Crystal record: Cs2PbSeSO8 (R3m)

Cs2PbSeSO8 was modelled from Rb2PbSe2O8 (R-3m) by replacing Rb by Cs, then replacing 50% of the Se by S in an ordered pattern.

How was it computed?
We optimised the atoms and lattice with plane-wave r2SCAN in our DFT code, keeping the symmetry. We then ran G0W0@r2SCAN (VASP) on the result. For comparison we relaxed it with PBEsol (our DFT code).

Computing times, on virtual CPUs of a shared AMD EPYC server
Method | k-points | One run
r2SCAN (our DFT code) | 6×6×6 | 92 s on 1 CPU
PBEsol (our DFT code) | 6×6×6 | 55 s on 1 CPU
mBJ (VASP) | 6×6×6 | not given
TM (VASP) | 6×6×6 | not given
HSE06 (VASP) | 3×3×3 | not given
HISS (our DFT code) | 3×3×3 | 87 s on 1 CPU
G0W0@r2SCAN (VASP) | 3×3×3 | not given
evGW0@PBEsol (VASP) | 3×3×3 | not given
G0W0+BSE (VASP) | 4×4×4 | not given
One run is the wall time to compute the 13-atom cell from scratch, at fixed geometry with those k-points, plus any analysis of its bands, orbitals and charges, which differs between methods. The time of a method with +BSE in its name includes its semilocal bands and screening, but not the run whose gap it borrows.

The G0W0@r2SCAN gap is rough, as its basis and k-mesh aren't fully converged. Spin-orbit coupling is left out of the properties listed below, though the crystal holds Pb. The formation energy's elemental references include the S8 molecule.

Where are the atoms?
data_Cs2PbSeSO8
_symmetry_space_group_name_H-M 'R3m'
_symmetry_Int_Tables_number 160
_cell_length_a 5.808
_cell_length_b 5.808
_cell_length_c 23.244
_cell_angle_alpha 90
_cell_angle_beta 90
_cell_angle_gamma 120
loop_
_atom_site_label
_atom_site_fract_x
_atom_site_fract_y
_atom_site_fract_z
O1 0 0 0.6715
O2 0 0 0.3219
O3 0.1784 0.3567 0.0829
O4 0.0542 0.5271 0.2527
S1 0 0 0.6082
Se1 0 0 0.3918
Cs1 0 0 0.7991
Cs2 0 0 0.2016
Pb1 0 0 0.999

What does the calculation predict?
Property | Method and value
Band gap (eV) | r2SCAN gives 4.27, G0W0@r2SCAN gives 6.38, PBEsol gives 3.49
Formation energy (eV/atom) | r2SCAN gives −1.573, PBEsol gives −1.507
Volume per atom (Å³) | r2SCAN gives 17.41, PBEsol gives 17.12
Harmonic-mean electron mass (m_e) | r2SCAN gives 0.840, PBEsol gives 0.782

In r2SCAN the gap is indirect; the valence edge is mainly O p. The self-consistent evGW0@PBEsol in the program VASP gives a band gap of 6.40 eV. Excitons were added by the Bethe-Salpeter equation (G0W0+BSE, in VASP), on PBEsol bands moved rigidly to the gap of G0W0@r2SCAN. In tests, such excitons' binding energies lay up to 35% above those of published calculations. The ions are held still. In a polar crystal their screening weakens the real binding, at times severalfold if it is well under 1 eV. The equation's k-mesh and limited bands can put its refractive index 5% off, or 10% near the absorption edge. Too narrow a borrowed gap puts the excitons too low by as much, and an index too high. In G0W0+BSE, the lowest direct exciton's binding energy is 1.40 eV, the lowest bright exciton's energy is 5.78 eV and the mean refractive index at 589 nm is 1.80. The binding energy counts from the smallest direct gap, and that exciton is dark or weak.

What is known of its stability?
At 0 K, r2SCAN finds it unstable, with imaginary vibration at the zone centre (down to 27i cm⁻¹).